Relaxed structures: TiW

One point defect at a time was put into TiW: Ti vacancy; W vacancy. The perfect cell has 32 atoms. Its lattice was held, and the atoms relaxed.

A neutral Ti vacancy in TiW (Pm-3m), 32-atom cell, relaxed in r2SCAN (VASP):
{"group": "Fm-3m", "cell": {"a": 12.677}, "sites": [["Ti", "4b", 0, 0, 0.5], ["Ti", "8c", 0.25, 0.25, 0.25], ["Ti", "24d", 0, 0.25, 0.25], ["Ti", "24e", 0, 0, 0.2618], ["W", "32f", 0.1114, 0.1114, 0.1114], ["W", "32f", 0.1279, 0.1279, 0.3721]]}

A neutral Ti vacancy in TiW (Pm-3m), 32-atom cell, relaxed in PBE (VASP):
{"group": "Fm-3m", "cell": {"a": 12.712}, "sites": [["Ti", "4b", 0, 0, 0.5], ["Ti", "8c", 0.25, 0.25, 0.25], ["Ti", "24d", 0, 0.25, 0.25], ["Ti", "24e", 0, 0, 0.261], ["W", "32f", 0.1121, 0.1121, 0.1121], ["W", "32f", 0.1278, 0.1278, 0.3722]]}

A neutral W vacancy in TiW (Pm-3m), 32-atom cell, relaxed in r2SCAN (VASP):
{"group": "Fm-3m", "cell": {"a": 12.677}, "sites": [["Ti", "32f", 0.1231, 0.1231, 0.1231], ["Ti", "32f", 0.1276, 0.1276, 0.3724], ["W", "4b", 0, 0, 0.5], ["W", "8c", 0.25, 0.25, 0.25], ["W", "24d", 0, 0.25, 0.25], ["W", "24e", 0, 0, 0.2609]]}

A neutral W vacancy in TiW (Pm-3m), 32-atom cell, relaxed in PBE (VASP):
{"group": "Fm-3m", "cell": {"a": 12.712}, "sites": [["Ti", "32f", 0.1231, 0.1231, 0.1231], ["Ti", "32f", 0.1272, 0.1272, 0.3728], ["W", "4b", 0, 0, 0.5], ["W", "8c", 0.25, 0.25, 0.25], ["W", "24d", 0, 0.25, 0.25], ["W", "24e", 0, 0, 0.2597]]}
